Computed properties of Hf2SSeTe2 (C2/m)

Hf2SSeTe2 was derived from Sn2SSeTe2 (C2/m; itself made from SnS2 by substitution) by replacing Sn by Hf.

How was it computed?
VASP relaxed the cell in PBE, with PBE PAW potentials (S, Se, Te, Hf_pv), a 500 eV cutoff, Gaussian smearing of 0.1 eV. A copy was also relaxed with the machine-learned potential SevenNet-0.

Computing times, on virtual CPUs of a shared server
Method | k-points | One run
PBE (VASP) | 5×5×4 | 4.8 min on 2 CPUs
SevenNet-0 | n/a | under 1 s on 1 CPU
One run is the wall time to compute the 12-atom cell from scratch, at fixed geometry with those k-points, plus any analysis of its bands, orbitals and charges, which differs between methods.

The formation energy's elemental references include the S8 molecule.

Where are the atoms?
The crystal is monoclinic (C2/m). Its primitive cell in POSCAR format:
Hf2SSeTe2
1.0
6.6861 -3.8571 -0.2237
6.6861 3.8571 -0.2237
-4.6711 0 6.7128
S Se Hf Te
2 2 4 4
Direct
0.2367 0.2367 0.6946
0.7633 0.7633 0.3054
0.2489 0.2489 0.2682
0.7511 0.7511 0.7318
0 0 0
0 0 0.5
0.5 0 0.5
0 0.5 0.5
0.7152 0.2446 0.2295
0.2446 0.7152 0.2295
0.2848 0.7554 0.7705
0.7554 0.2848 0.7705

What does the calculation predict?
Method | Formation energy (eV/atom) | Volume per atom (Å³) | Bulk modulus (GPa)
PBE | −1.107 | 28.18 | n/a
SevenNet-0 | −1.126 | 28.05 | 27

It has no band gap in PBE.

What is known of its stability?
At 0 K, SevenNet-0 finds no imaginary vibration at the zone centre.